Computed properties of GaB2N2P (Fmm2)

This crystal was derived from AlB2N2As (Fmm2; itself made from BN by substitution) by replacing Al by Ga, then replacing As by P.

Method
VASP relaxed the cell in r2SCAN+rVV10, with PBE PAW potentials (B, N, P, Ga_d), a 520 eV cutoff, Gaussian smearing of 0.1 eV. That geometry also served for the hybrid HSE06 (VASP). A copy was also relaxed with rev-vdW-DF2 (VASP).

Computing times, on virtual CPUs of a shared AMD EPYC server
Method | k-points | One run
r2SCAN+rVV10 (VASP) | 11×11×11 | 3.4 min on 6 CPUs
rev-vdW-DF2 (VASP) | 11×11×11 | 3.4 min on 2 CPUs
TASK (VASP) | 11×11×11 | 5.1 min on 2 CPUs
HSE06 (VASP) | 6×6×6 | 36 min on 16 CPUs
RPA@r2SCAN (VASP) | n/a | 38 min on 8 CPUs
One run is the wall time to compute the 6-atom cell from scratch, at fixed geometry with those k-points, plus any analysis of its bands, orbitals and charges, which differs between methods. The RPA's time for a cell covers about twenty starts of its program, on the primitive cell and several k-meshes, which count as one run.

A machine-learned potential finds that this structure, once disturbed, distorts and gains at least 63 meV per atom. The formation energy's elemental references include orthorhombic P.

Properties
Property | r2SCAN+rVV10 | HSE06 | rev-vdW-DF2
Band gap (eV) | 1.62 | 2.15 | 1.25
Formation energy (eV/atom) | −0.529 | n/a | −0.462
Volume per atom (Å³) | 11.84 | n/a | 11.90
Harmonic-mean electron mass (m_e) | 0.365 | n/a | 0.371
Harmonic-mean hole mass (m_e) | 0.89 | n/a | 0.84

In r2SCAN+rVV10 the gap is indirect; the valence edge is mainly P p and N p.

Stability
The RPA's numerical error is about 5 meV per atom in a crystal with a clear gap and 15 in one without, or at times three times that, so it doesn't resolve smaller differences. In RPA@r2SCAN (VASP), at the r2SCAN+rVV10 geometry, this crystal's formation energy from the elements is −0.433 eV/atom.

Structure
The crystal is orthorhombic (Fmm2). Its primitive cell in POSCAR format:
GaB2N2P
1.0
0 4.5891 2.4896
3.1092 0 2.4896
3.1092 4.5891 0
B N Ga P
2 2 1 1
Direct
0.9499 0.3351 0.6649
0.3351 0.9499 0.0501
0.6537 0.0461 0.9539
0.0461 0.6537 0.3463
0.7264 0.7264 0.2736
0.289 0.289 0.711

Ga has 2 N at 1.90 and 1 P at 2.18 Å; B has 2 N at 1.45 to 1.46 and 1 P at 1.91 Å.